Relaxed structures: InGaNSb

The amount of Sn in InGaNSb was varied, by putting it in place of one Ga atom in cells of 36 and 16 atoms. In each cell the atoms and the lattice relaxed.

Sn substituting for Ga in InGaNSb (P3m1), 11.1% Sn, relaxed in PBEsol (VASP):
{"group": "R3m", "cell": {"a": 11.702, "c": 19.872}, "sites": [["Ga", "3a", 0, 0, 0.5249], ["Ga", "3a", 0, 0, 0.8572], ["Ga", "18c", 0.0039, 0.3355, 0.5251], ["In", "9b", 0.109, 0.5545, 0.9818], ["In", "9b", 0.1109, 0.2218, 0.9794], ["In", "9b", 0.111, 0.2219, 0.6483], ["N", "3a", 0, 0, 0.2897], ["N", "3a", 0, 0, 0.6224], ["N", "3a", 0, 0, 0.955], ["N", "18c", 0.0003, 0.3342, 0.2888], ["Sb", "9b", 0.0912, 0.5456, 0.7907], ["Sb", "9b", 0.1107, 0.2214, 0.4606], ["Sb", "9b", 0.1111, 0.2222, 0.7939], ["Sn", "3a", 0, 0, 0.1829]]}

Sn substituting for Ga in InGaNSb (P3m1), 25% Sn, relaxed in PBEsol (VASP):
16
Lattice="-3.9254 -0.0044 -6.6793 3.9254 -0.0044 -6.6793 -3.9254 -6.8019 -0.0045" pbc="T T T"
Sb -1.798 -5.576 -10.862
Sb 0 -2.459 -10.856
Sn -3.925 -6.807 -9.684
Ga -2.004 -3.38 -9.487
N -1.963 -3.402 -7.56
N 0 -0.013 -7.557
In -5.898 -5.671 -7.086
In -1.953 -5.671 -7.086
In -3.925 -2.275 -7.067
In 0 -2.286 -7.048
Sb -2.127 -5.572 -4.182
Sb 0 -2.269 -4.118
Ga -1.921 -3.376 -2.808
Ga 0 -0.051 -2.804
N -1.962 -3.397 -0.881
N 0 -0.01 -0.871
